Relaxed structures: KNaGdTaO5

In KNaGdTaO5, one O atom in 20 (4-fold site) was replaced by F or S. All runs used one cell of 36 atoms, in which the atoms and the lattice relaxed.

F substituting for O (4-fold site) in KNaGdTaO5 (P4/nmm), 1 in 20, spin-polarized, relaxed in PBEsol:
36
Lattice="5.6434 5.6434 0.013 5.7051 -5.7051 0 0.0213 -5.6837 -8.2514" pbc="T T T"
K 5.747 -5.671 -8.138
K 2.886 -2.811 -8.138
O 5.677 -2.881 -7.965
O 5.811 -8.452 -7.889
Na 2.86 -5.698 -6.335
Na 8.507 -5.756 -6.204
Ta 5.697 -2.861 -6.114
Ta 5.724 -8.539 -6.037
O 4.37 -7.207 -5.57
O 1.351 -4.188 -5.57
O 4.35 -4.207 -5.551
O 6.994 -4.217 -5.59
O 4.341 -1.564 -5.59
O 7.013 -1.545 -5.58
O 10.055 -4.208 -5.511
O 6.975 -7.288 -5.14
Gd 5.569 -5.624 -4.199
Gd 2.934 -2.988 -4.199
Gd 8.479 -2.856 -4.199
Gd 5.702 -0.079 -4.199
O 7.196 -4.576 -2.818
O 3.981 -1.361 -2.818
O 7.17 -1.387 -2.781
O 9.808 -1.37 -2.781
O 4.185 1.333 -2.795
O 7.188 1.251 -2.781
O 4.167 -4.391 -2.716
Ta 8.478 -0.079 -2.164
F 1.47 -1.383 -2.075
Ta 2.946 0.094 -2.14
Na 5.686 -2.871 -2.003
Na 5.614 2.761 -1.991
O 8.478 -0.08 -0.309
O 3.041 0.188 -0.307
K 5.71 -5.703 -0.053
K 2.855 -2.847 -0.053

F substituting for O (4-fold site) in KNaGdTaO5 (P4/nmm), 1 in 20, spin-polarized, relaxed in r2SCAN:
36
Lattice="5.6597 5.6597 0.0224 5.7153 -5.7153 0 0.0114 -5.7039 -8.2482" pbc="T T T"
K 5.737 -5.668 -8.109
K 2.905 -2.836 -8.109
O 5.787 -8.501 -7.879
O 5.693 -2.88 -7.948
Na 2.855 -5.718 -6.33
Na 8.532 -5.757 -6.218
Ta 5.71 -2.863 -6.075
Ta 5.723 -8.566 -6.03
O 4.371 -7.23 -5.567
O 1.343 -4.202 -5.567
O 4.337 -4.236 -5.61
O 7.031 -4.237 -5.635
O 4.336 -1.542 -5.635
O 7.042 -1.531 -5.579
O 10.075 -4.214 -5.448
O 6.988 -7.3 -5.175
Gd 5.59 -5.606 -4.21
Gd 2.967 -2.983 -4.21
Gd 8.458 -2.861 -4.177
Gd 5.712 -0.115 -4.177
O 7.223 -4.578 -2.815
O 9.823 -1.36 -2.772
O 3.995 -1.35 -2.815
O 7.213 1.251 -2.772
O 4.168 -4.405 -2.72
O 7.193 -1.38 -2.734
O 4.193 1.335 -2.71
F 1.463 -1.394 -2.208
Ta 8.504 -0.069 -2.135
Ta 2.943 0.085 -2.123
Na 5.689 -2.884 -2.021
Na 5.634 2.777 -1.97
O 8.51 -0.063 -0.287
O 2.98 0.123 -0.292
K 2.844 -2.845 -0.011
K 0.012 -0.014 -0.011

S substituting for O (4-fold site) in KNaGdTaO5 (P4/nmm), 1 in 20, spin-polarized, relaxed in PBEsol:
36
Lattice="5.7705 5.7705 -0.0268 5.6454 -5.6454 0 -0.0431 -5.6886 -8.2772" pbc="T T T"
K 11.234 -5.549 -8.19
K 8.564 -2.879 -8.19
O 5.755 -8.358 -7.961
K 5.779 -5.654 -8.049
K 2.815 -2.689 -8.049
O 5.537 -2.931 -7.933
Na 2.858 -5.61 -6.386
Na 8.477 -5.637 -6.221
Ta 5.645 -8.468 -6.121
Ta 5.652 -2.816 -6.115
O 10.073 -4.04 -5.843
O 7.014 -1.454 -5.743
O 4.328 -7.141 -5.566
O 1.327 -4.14 -5.566
O 6.973 -4.119 -5.547
O 4.349 -1.495 -5.547
O 4.35 -4.118 -5.38
O 6.947 -7.167 -5.326
Gd 8.515 -2.705 -4.292
Gd 5.763 0.047 -4.292
Gd 5.601 -5.631 -4.101
Gd 2.837 -2.867 -4.101
O 4.247 1.425 -3.172
O 7.205 -1.264 -2.954
O 7.291 -4.263 -2.863
O 4.205 -1.177 -2.863
O 9.794 -1.24 -2.911
O 7.228 1.326 -2.911
O 4.097 -4.371 -2.639
Ta 8.513 0.045 -2.242
Ta 3.068 0.245 -2.194
S 1.386 -1.436 -2.107
Na 5.713 -2.756 -2.022
Na 5.438 2.616 -1.874
O 8.464 -0.005 -0.382
O 3.352 0.529 -0.403

S substituting for O (4-fold site) in KNaGdTaO5 (P4/nmm), 1 in 20, spin-polarized, relaxed in r2SCAN:
36
Lattice="5.8045 5.8045 -0.0287 5.6702 -5.6702 0 -0.0463 -5.7165 -8.2789" pbc="T T T"
K 11.296 -5.559 -8.179
K 8.616 -2.879 -8.179
K 5.807 -5.68 -8.058
K 2.825 -2.698 -8.058
O 5.766 -8.41 -7.97
O 5.565 -2.941 -7.942
Na 2.867 -5.639 -6.387
Na 8.522 -5.654 -6.235
Ta 5.668 -8.508 -6.133
Ta 5.681 -2.824 -6.13
O 10.128 -4.047 -5.837
O 7.044 -1.461 -5.751
O 4.348 -7.179 -5.582
O 1.326 -4.157 -5.582
O 7.004 -4.13 -5.564
O 4.375 -1.502 -5.564
O 6.977 -7.199 -5.364
O 4.375 -4.13 -5.403
Gd 8.559 -2.715 -4.287
Gd 5.79 0.054 -4.287
Gd 5.626 -5.653 -4.11
Gd 2.853 -2.88 -4.11
O 4.268 1.433 -3.14
O 7.332 -4.281 -2.851
O 7.243 -1.262 -2.929
O 4.225 -1.174 -2.851
O 9.837 -1.233 -2.905
O 7.272 1.332 -2.905
O 4.112 -4.393 -2.637
Ta 8.559 0.054 -2.235
Ta 3.081 0.246 -2.18
S 1.394 -1.441 -2.11
Na 5.737 -2.768 -2.022
Na 5.478 2.643 -1.877
O 8.515 0.01 -0.378
O 3.352 0.517 -0.389
